Computed properties of V2Mo8Ge3Si3 (C2)

The starting structure is that of VMo4Si3 (I4/mcm), with half of the Si replaced by Ge in one ordered arrangement.

Structure relaxed by r2SCAN in our DFT code. Also run on that structure: LDA (VASP). Relaxed separately: PBE (GPAW) and the machine-learned potential PET-OMat-S.

Computing times, on virtual CPUs of a shared Intel Xeon (Granite Rapids) server
Method | k-points | One run
r2SCAN (our DFT code) | 4×4×7 | 3.4 min on 2 CPUs
r2SCAN (VASP) | 4×4×7 | not given
PBE (GPAW) | 4×4×7 | not given
LDA (VASP) | 4×4×7 | not given
r2SCAN+rVV10 (VASP) | 4×4×7 | not given
PET-OMat-S | n/a | under 1 s on 1 CPU
One run is the wall time to compute the 16-atom cell from scratch, at fixed geometry with those k-points, plus any analysis of its bands, orbitals and charges, which differs between methods.

The density of states is a broadened average over interpolated bands, and can be 20% or more from the value at the Fermi level itself. The k-mesh alone can make changes of about 3% in the density of states, so its trend here is hardly resolved.

The crystal is monoclinic (C2). Its primitive cell in fractional coordinates:
a, b, c = 7.281, 7.281, 4.844 Å; α, β, γ = 109.38°, 109.38°, 83.74°
Si 0.0001 0.9999 0.5
Si 0.1754 0.4993 0.5874
Si 0.5007 0.8246 0.4126
V 0.4966 0.5034 0
V 0.4966 0.5034 0.5
Ge 0.0004 0.9996 0
Ge 0.8235 0.4991 0.9113
Ge 0.5009 0.1765 0.0887
Mo 0.6918 0.1445 0.666
Mo 0.307 0.847 0.8253
Mo 0.1496 0.3092 0.9776
Mo 0.8555 0.3082 0.334
Mo 0.8514 0.6934 0.5203
Mo 0.153 0.693 0.1747
Mo 0.6908 0.8504 0.0224
Mo 0.3066 0.1486 0.4797

Method | Formation energy (eV/atom) | Volume per atom (Å³) | Bulk modulus (GPa) | Density of states within 0.4 eV of E_F (states/eV per atom)
r2SCAN | −0.332 | 14.28 | n/a | 0.59
PBE | −0.329 | 14.51 | n/a | 0.67
PET-OMat-S | −0.315 | 14.49 | 216 | n/a
LDA | n/a | n/a | n/a | 0.65

It has no band gap in r2SCAN, and the states at the Fermi level are mainly Mo d and V d.

At 0 K, PET-OMat-S finds no imaginary vibration in a supercell of 32 atoms.